K2PbSnH6 (P4/mmm)

K2PbSnH6 was built from Cs2PbSnF6 (P4/mmm; itself made from CsPbI3 by substitution) by replacing Cs by K, then replacing F by H.

How was it computed?
We optimised the atoms and lattice with plane-wave r2SCAN in VASP, keeping the symmetry. For comparison we relaxed it with PBEsol (Quantum ESPRESSO) and the machine-learned potential PET-MAD-S 1.6.

Computing times, on virtual CPUs of a shared Intel Xeon server
Method | k-points | One run
r2SCAN (VASP) | 7×7×4 | not given
r2SCAN (GPAW) | 7×7×4 | 3.9 min on 6 CPUs
PBEsol (Quantum ESPRESSO) | 7×7×4 | not given
PET-MAD-S 1.6 | n/a | under 1 s on 1 CPU
One run is the wall time to compute the 10-atom cell from scratch, at fixed geometry with those k-points, plus any analysis of its bands, orbitals and charges, which differs between methods.

A machine-learned potential finds that this structure, once disturbed, distorts and gains at least 134 meV per atom. The density of states is a broadened average over interpolated bands, and can be 20% or more from the value at the Fermi level itself.

Where are the atoms?
The crystal is tetragonal, P4/mmm (No. 123), with a = 4.421 Å, c = 8.748 Å. Its sites are H 2f (0, 1/2, 0), 2g (0, 0, 0.240), 2e (0, 1/2, 1/2); Sn 1a (0, 0, 0); K 2h (1/2, 1/2, 0.243); Pb 1b (0, 0, 1/2).

What does the calculation predict?
Method | Formation energy (eV/atom) | Volume per atom (Å³) | Bulk modulus (GPa) | Density of states at E_F (states/eV per atom)
r2SCAN | 0.078 | 17.10 | n/a | 0.09
PBEsol | 0.057 | 16.72 | n/a | 0.10
PET-MAD-S 1.6 | 0.113 | 17.27 | 26 | n/a

It has no band gap in r2SCAN, and the states at the Fermi level are mainly Sn p.

What is known of its stability?
At 0 K, PET-MAD-S 1.6 finds it unstable, with imaginary vibration at the zone centre (down to 1006i cm⁻¹). In r2SCAN it is unstable against its elements.